Relaxed structures: Mg2HfZn3

In Mg2HfZn3, every Mg atom was replaced by Al or Ag. Each began in the structure of Mg2HfZn3, and the atoms and the lattice relaxed within its symmetry.

Mg2HfZn3 (P4/mmm), relaxed in r2SCAN (our DFT code):
{"group": "P4/mmm", "cell": {"a": 3.174, "c": 10.3}, "sites": [["Hf", "1a", 0, 0, 0], ["Mg", "2g", 0, 0, 0.3353], ["Zn", "1d", 0.5, 0.5, 0.5], ["Zn", "2h", 0.5, 0.5, 0.1717]]}

Mg2HfZn3 (P4/mmm), relaxed in PBEsol (our DFT code):
{"group": "P4/mmm", "cell": {"a": 3.156, "c": 10.277}, "sites": [["Hf", "1a", 0, 0, 0], ["Mg", "2g", 0, 0, 0.335], ["Zn", "1d", 0.5, 0.5, 0.5], ["Zn", "2h", 0.5, 0.5, 0.1708]]}

Mg2HfZn3 (P4/mmm), relaxed in MS1 (VASP):
{"group": "P4/mmm", "cell": {"a": 3.157, "c": 10.332}, "sites": [["Hf", "1a", 0, 0, 0], ["Mg", "2g", 0, 0, 0.3351], ["Zn", "1d", 0.5, 0.5, 0.5], ["Zn", "2h", 0.5, 0.5, 0.171]]}

Mg2HfZn3 (P4/mmm), relaxed in LDA (SIESTA):
{"group": "P4/mmm", "cell": {"a": 3.08, "c": 10.197}, "sites": [["Hf", "1a", 0, 0, 0], ["Mg", "2g", 0, 0, 0.3355], ["Zn", "1d", 0.5, 0.5, 0.5], ["Zn", "2h", 0.5, 0.5, 0.1721]]}

Al2HfZn3 (P4/mmm), unstable to distortion according to a learned potential, relaxed in PBEsol (our DFT code):
{"group": "P4/mmm", "cell": {"a": 3.251, "c": 8.968}, "sites": [["Al", "2g", 0, 0, 0.3426], ["Hf", "1a", 0, 0, 0], ["Zn", "1d", 0.5, 0.5, 0.5], ["Zn", "2h", 0.5, 0.5, 0.1932]]}

Al2HfZn3 (P4/mmm), unstable to distortion according to a learned potential, relaxed in MS1 (VASP):
{"group": "P4/mmm", "cell": {"a": 3.261, "c": 8.971}, "sites": [["Al", "2g", 0, 0, 0.3429], ["Hf", "1a", 0, 0, 0], ["Zn", "1d", 0.5, 0.5, 0.5], ["Zn", "2h", 0.5, 0.5, 0.1948]]}

Al2HfZn3 (P4/mmm), unstable to distortion according to a learned potential, relaxed in LDA (SIESTA):
{"group": "P4/mmm", "cell": {"a": 3.198, "c": 8.813}, "sites": [["Al", "2g", 0, 0, 0.3429], ["Hf", "1a", 0, 0, 0], ["Zn", "1d", 0.5, 0.5, 0.5], ["Zn", "2h", 0.5, 0.5, 0.1958]]}

Ag2HfZn3 (P4/mmm), relaxed in PBEsol (our DFT code):
{"group": "P4/mmm", "cell": {"a": 3.014, "c": 10.492}, "sites": [["Ag", "2g", 0, 0, 0.3393], ["Hf", "1a", 0, 0, 0], ["Zn", "1d", 0.5, 0.5, 0.5], ["Zn", "2h", 0.5, 0.5, 0.1812]]}

Ag2HfZn3 (P4/mmm), relaxed in MS1 (VASP):
{"group": "P4/mmm", "cell": {"a": 3.019, "c": 10.551}, "sites": [["Ag", "2g", 0, 0, 0.3383], ["Hf", "1a", 0, 0, 0], ["Zn", "1d", 0.5, 0.5, 0.5], ["Zn", "2h", 0.5, 0.5, 0.1788]]}

Ag2HfZn3 (P4/mmm), relaxed in LDA (SIESTA):
{"group": "P4/mmm", "cell": {"a": 2.95, "c": 10.405}, "sites": [["Ag", "2g", 0, 0, 0.3391], ["Hf", "1a", 0, 0, 0], ["Zn", "1d", 0.5, 0.5, 0.5], ["Zn", "2h", 0.5, 0.5, 0.1809]]}

Ag2HfZn3 (P4/mmm), held on the lattice of Mg2HfZn3, relaxed in r2SCAN (our DFT code):
{"group": "P4/mmm", "cell": {"a": 3.174, "c": 10.3}, "sites": [["Ag", "2g", 0, 0, 0.3398], ["Hf", "1a", 0, 0, 0], ["Zn", "1d", 0.5, 0.5, 0.5], ["Zn", "2h", 0.5, 0.5, 0.1814]]}

Ag2HfZn3 (P4/mmm), held on the lattice of Mg2HfZn3, relaxed in PBEsol (our DFT code):
{"group": "P4/mmm", "cell": {"a": 3.156, "c": 10.277}, "sites": [["Ag", "2g", 0, 0, 0.3397], ["Hf", "1a", 0, 0, 0], ["Zn", "1d", 0.5, 0.5, 0.5], ["Zn", "2h", 0.5, 0.5, 0.182]]}

Ag2HfZn3 (P4/mmm), held on the lattice of Mg2HfZn3, relaxed in MS1 (VASP):
{"group": "P4/mmm", "cell": {"a": 3.156, "c": 10.341}, "sites": [["Ag", "2g", 0, 0, 0.3396], ["Hf", "1a", 0, 0, 0], ["Zn", "1d", 0.5, 0.5, 0.5], ["Zn", "2h", 0.5, 0.5, 0.1813]]}

Ag2HfZn3 (P4/mmm), held on the lattice of Mg2HfZn3, relaxed in LDA (SIESTA):
{"group": "P4/mmm", "cell": {"a": 3.081, "c": 10.194}, "sites": [["Ag", "2g", 0, 0, 0.3397], ["Hf", "1a", 0, 0, 0], ["Zn", "1d", 0.5, 0.5, 0.5], ["Zn", "2h", 0.5, 0.5, 0.1828]]}
